Relaxed structures: Ba2Pt5Ga4

In Ba2Pt5Ga4, one Ga atom in 12 was replaced by Zn or Cd. All runs used one cell of 33 atoms, in which the atoms and the lattice relaxed.

Ba2Pt5Ga4 (Fmmm), relaxed in HSE06:
{"group": "Fmmm", "cell": {"a": 5.766, "b": 10.212, "c": 15.413}, "sites": [["Ba", "8i", 0, 0, 0.3686], ["Ga", "16m", 0, 0.1658, 0.1266], ["Pt", "4a", 0, 0, 0], ["Pt", "8e", 0.25, 0.25, 0], ["Pt", "8f", 0.25, 0.25, 0.25]]}

Zn substituting for Ga in Ba2Pt5Ga4 (Fmmm), 1 in 12, relaxed in r2SCAN:
33
Lattice="0 -5.1353 -7.6561 0 -5.1242 7.6489 -8.6607 -5.1297 -0.0036" pbc="T T T"
Pt -7.216 -7.694 -3.84
Pt -4.332 -7.694 -3.84
Pt -1.455 -7.696 -3.835
Ba -2.887 -10.261 -2.028
Ga -5.774 -8.565 -1.962
Ba -5.774 -5.121 -2.035
Ba 0 -5.131 -2.024
Ga -5.774 -11.952 -1.943
Ga -0.011 -8.565 -1.938
Ga -8.653 -6.827 -1.942
Ga -2.894 -6.827 -1.942
Ga -2.876 -3.435 -1.934
Pt -7.216 -12.828 -0.009
Pt -5.774 -10.252 -0.033
Pt -7.216 -7.713 -0.02
Pt -4.332 -7.713 -0.02
Pt -1.446 -7.693 0.004
Pt -2.883 -5.135 -0.001
Pt -4.332 -2.568 -0.001
Pt -1.441 -2.563 0.008
Pt -0.004 -0.005 0.003
Ga -8.655 -13.699 1.928
Ga -5.774 -11.936 1.923
Ga -8.645 -6.834 1.935
Ga -2.903 -6.834 1.935
Ga -2.893 -3.44 1.935
Ba -8.647 -10.247 2.008
Ba -2.9 -10.247 2.008
Zn -5.774 -8.572 1.962
Ba -5.774 -5.153 2.007
Pt -7.232 -7.67 3.85
Pt -4.315 -7.67 3.85
Pt -1.432 -7.69 3.817

Zn substituting for Ga in Ba2Pt5Ga4 (Fmmm), 1 in 12, relaxed in PBEsol:
33
Lattice="0 -5.0369 -7.6851 0 -5.0246 7.6769 -8.5695 -5.0307 -0.0041" pbc="T T T"
Pt -7.139 -7.547 -3.854
Pt -4.287 -7.547 -3.854
Pt -1.439 -7.547 -3.849
Ga -5.713 -11.706 -1.961
Ba -2.857 -10.063 -2.015
Ga -5.713 -8.415 -1.975
Ga -0.008 -8.414 -1.958
Ga -8.562 -6.681 -1.959
Ga -2.864 -6.681 -1.959
Ba -5.713 -5.023 -2.025
Ba 0 -5.032 -2.011
Ga -2.848 -3.383 -1.954
Pt -7.139 -12.582 -0.011
Pt -5.713 -10.057 -0.027
Pt -7.139 -7.559 -0.017
Pt -4.287 -7.559 -0.017
Pt -1.429 -7.544 0.001
Pt -2.853 -5.034 -0.001
Pt -4.287 -2.521 -0.002
Pt -1.427 -2.513 0.005
Pt -0.003 -0.004 0.003
Ga -8.565 -13.448 1.943
Ga -5.713 -11.692 1.938
Ba -8.555 -10.048 1.997
Ba -2.871 -10.048 1.997
Zn -5.713 -8.427 1.975
Ga -8.557 -6.686 1.951
Ga -2.869 -6.686 1.951
Ba -5.713 -5.056 1.992
Ga -2.861 -3.387 1.951
Pt -1.418 -7.541 3.832
Pt -7.152 -7.521 3.859
Pt -4.274 -7.521 3.859

Zn substituting for Ga in Ba2Pt5Ga4 (Fmmm), 1 in 12, relaxed in HSE06:
33
Lattice="0 -5.0983 -7.7151 0 -5.0842 7.7057 -8.6562 -5.0913 -0.0047" pbc="T T T"
Pt -7.212 -7.637 -3.869
Pt -4.33 -7.637 -3.869
Pt -1.457 -7.638 -3.868
Ga -5.771 -11.864 -1.962
Ba -8.654 -10.183 -2.034
Ba -2.888 -10.183 -2.034
Ga -5.771 -8.499 -1.978
Ga -0.015 -8.499 -1.953
Ga -8.651 -6.776 -1.96
Ga -2.89 -6.776 -1.96
Ba -5.771 -5.081 -2.042
Ga -2.87 -3.408 -1.949
Pt -7.212 -12.735 -0.016
Pt -5.771 -10.182 -0.036
Pt -7.214 -7.653 -0.026
Pt -4.328 -7.653 -0.026
Pt -1.445 -7.635 0.005
Pt -2.879 -5.096 -0.001
Pt -4.329 -2.552 -0.006
Pt -1.441 -2.543 0.01
Pt -0.006 -0.005 0.004
Ga -8.647 -13.595 1.94
Ga -5.771 -11.859 1.933
Ga -8.637 -6.785 1.948
Ga -2.905 -6.785 1.948
Ga -2.895 -3.412 1.949
Ba -8.645 -10.172 2.011
Ba -2.897 -10.172 2.011
Zn -5.771 -8.507 1.981
Ba -5.771 -5.116 2.009
Pt -1.429 -7.631 3.842
Pt -7.236 -7.602 3.885
Pt -4.306 -7.602 3.885

Cd substituting for Ga in Ba2Pt5Ga4 (Fmmm), 1 in 12, relaxed in r2SCAN:
33
Lattice="0 -5.1657 -7.7182 0 -5.1005 7.6758 -8.6996 -5.1331 -0.0212" pbc="T T T"
Pt -0.008 -5.176 -7.708
Pt -7.251 -7.699 -3.891
Pt -4.349 -7.699 -3.891
Pt -1.481 -7.716 -3.911
Ba -8.686 -10.26 -2.071
Ba -2.913 -10.26 -2.071
Ba -5.8 -5.116 -2.055
Ga -5.8 -11.991 -2.003
Ga -5.8 -8.546 -2.024
Ga -2.88 -6.819 -1.994
Ga -0.02 -1.686 -1.973
Ga -0.06 -8.572 -1.941
Ga -2.84 -3.439 -1.92
Pt -5.8 -10.286 -0.178
Pt -7.245 -12.84 -0.055
Pt -7.261 -7.704 -0.114
Pt -4.339 -7.704 -0.114
Pt -1.457 -7.692 0.008
Pt -2.892 -5.144 -0.011
Pt -4.354 -2.574 -0.013
Pt -1.443 -2.559 0.029
Ga -8.666 -13.701 1.886
Ga -5.8 -11.921 1.88
Ga -8.637 -6.864 1.91
Ga -2.963 -6.864 1.91
Ga -2.933 -3.435 1.928
Ba -2.844 -10.277 1.972
Cd -5.8 -8.704 2.033
Ba -5.8 -5.147 2.008
Ba -0.055 -5.144 1.993
Pt -1.419 -7.683 3.786
Pt -7.353 -7.599 3.94
Pt -4.247 -7.6 3.94

Cd substituting for Ga in Ba2Pt5Ga4 (Fmmm), 1 in 12, relaxed in PBEsol:
33
Lattice="0 -5.0728 -7.7539 0 -4.9961 7.703 -8.5997 -5.0345 -0.0255" pbc="T T T"
Pt -7.168 -7.553 -3.916
Pt -4.298 -7.553 -3.916
Pt -1.46 -7.568 -3.929
Ba -8.587 -10.064 -2.067
Ba -2.879 -10.064 -2.067
Ba -5.733 -5.018 -2.058
Ga -5.733 -11.739 -2.018
Ga -5.733 -8.397 -2.047
Ga -0.053 -8.42 -1.971
Ga -2.851 -6.675 -2.016
Ga -0.015 -1.641 -1.991
Ga -2.813 -3.386 -1.946
Pt -5.733 -10.084 -0.166
Pt -7.164 -12.599 -0.063
Pt -7.172 -7.557 -0.113
Pt -4.294 -7.557 -0.113
Pt -1.44 -7.548 -0.007
Pt -2.861 -5.045 -0.017
Pt -4.302 -2.53 -0.012
Pt -1.427 -2.514 0.019
Pt -0.006 -0.011 0.009
Ga -8.573 -13.454 1.895
Ga -5.733 -11.681 1.883
Ba -2.814 -10.082 1.95
Ga -8.541 -6.722 1.92
Ga -2.925 -6.722 1.92
Ga -2.894 -3.385 1.946
Cd -5.733 -8.547 2.043
Ba -5.733 -5.047 1.985
Ba -0.053 -5.047 1.975
Pt -1.406 -7.53 3.799
Pt -7.252 -7.441 3.945
Pt -4.214 -7.441 3.945

Cd substituting for Ga in Ba2Pt5Ga4 (Fmmm), 1 in 12, relaxed in HSE06:
33
Lattice="0 -5.1314 -7.7731 0 -5.0603 7.7262 -8.698 -5.0958 -0.0234" pbc="T T T"
Pt -1.483 -7.66 -3.953
Pt -7.249 -7.648 -3.912
Pt -4.349 -7.648 -3.912
Ba -8.681 -10.184 -2.079
Ba -2.916 -10.184 -2.079
Ba -5.799 -5.079 -2.067
Ga -5.799 -11.896 -2.017
Ga -5.799 -8.488 -2.036
Ga -0.07 -8.503 -1.961
Ga -2.868 -6.773 -2.011
Ga -0.031 -1.677 -1.988
Ga -2.83 -3.408 -1.938
Pt -5.799 -10.215 -0.162
Pt -7.245 -12.755 -0.072
Pt -7.264 -7.648 -0.124
Pt -4.334 -7.648 -0.124
Pt -1.455 -7.639 0.018
Pt -2.888 -5.107 -0.018
Pt -4.353 -2.563 -0.025
Pt -1.445 -2.543 0.042
Pt -0.012 -0.011 0.005
Ga -8.654 -13.604 1.896
Ga -5.799 -11.859 1.885
Ga -8.628 -6.813 1.922
Ga -2.97 -6.813 1.922
Ga -2.943 -3.413 1.943
Ba -2.844 -10.204 1.971
Cd -5.799 -8.619 2.041
Ba -5.799 -5.108 1.997
Ba -0.056 -5.108 1.994
Pt -1.417 -7.624 3.797
Pt -7.349 -7.532 3.972
Pt -4.249 -7.532 3.972
